Triclinic Sb3AsO4F4 from first principles

Sb3AsO4F4 was modelled from AsOF (Cc) by replacing 75% of the As by P in an ordered pattern, then replacing P by Sb.

Method
Structure relaxed by r2SCAN+D3(BJ) in our DFT code. Relaxed separately: the hybrid HSE06+D3(BJ) (our DFT code) and rVV10 (our DFT code).

Computing times, on virtual CPUs of a shared Intel Xeon server
Method | k-points | One run
r2SCAN+D3(BJ) (our DFT code) | 6×5×4 | 3.6 min on 2 CPUs
rVV10 (our DFT code) | 6×5×4 | 2.1 min on 2 CPUs
r2SCAN+D3(BJ)-ATM (our DFT code) | 6×5×4 | 2.6 min on 2 CPUs
TASK (VASP) | 6×5×4 | not given
DD-RSH-CAM (VASP) | 3×3×3 | not given
HSE06+D3(BJ) (our DFT code) | 4×3×3 | 3.5 min on 2 CPUs
One run is the wall time to compute the 12-atom cell from scratch, at fixed geometry with those k-points, plus any analysis of its bands, orbitals and charges, which differs between methods. One run of DD-RSH-CAM (VASP) leaves out the run for its permittivity. Semilocal runs correct the energies, forces and stresses of HSE06+D3(BJ) (our DFT code) for a coarse k-mesh, and a single run's time leaves them out.

An atom moved by 0.9 Å as the cell relaxed, so its bonds may not be those that it was built with. Spin-orbit coupling is left out of the properties listed below, though the crystal holds Sb. HSE06+D3(BJ) (our DFT code): In tests on layered crystals, this functional made a layer's own lattice about 1% too small, and put the layers about 3% too close. The HSE06+D3(BJ) k-mesh is coarse, which can put its gap about 0.05 eV off.

Structure
The crystal is triclinic (P1). Its primitive cell in extended XYZ format, in Å:
12
Lattice="2.2366 -4.7791 0.0276 4.6182 0.0856 4.5122 -4.7904 -0.125 4.4588" pbc="T T T"
O 2.44 -4.16 1.89
O 2.422 -4.135 6.312
O -0.102 -0.712 8.524
O -0.023 -0.646 4.006
F -1.819 -1.418 6.389
F 2.945 -1.164 6.538
F 4.295 -3.552 4.248
F -0.4 -3.679 4.368
Sb -2.377 -3.662 4.439
Sb 2.334 -3.473 4.453
Sb 0.118 -1.291 6.663
As 0.105 -1.098 2.296

Properties
Band gap (eV): r2SCAN+D3(BJ) gives 4.02, HSE06+D3(BJ) gives 4.62, rVV10 gives 3.27
Formation energy (eV/atom): r2SCAN+D3(BJ) gives −1.846, HSE06+D3(BJ) gives −1.723, rVV10 gives −1.832
Volume per atom (Å³): r2SCAN+D3(BJ) gives 16.99, HSE06+D3(BJ) gives 16.88, rVV10 gives 17.13
Bulk modulus (GPa): rVV10 gives 20

In r2SCAN+D3(BJ) the gap is indirect; the valence edge is mainly O p, Sb p and Sb s; the conduction edge is mainly Sb p. The hybrid DD-RSH-CAM in the program VASP disagrees on the band gap, giving 6.01 eV.

Stability
At 0 K, r2SCAN+D3(BJ) finds no imaginary vibration at the zone centre.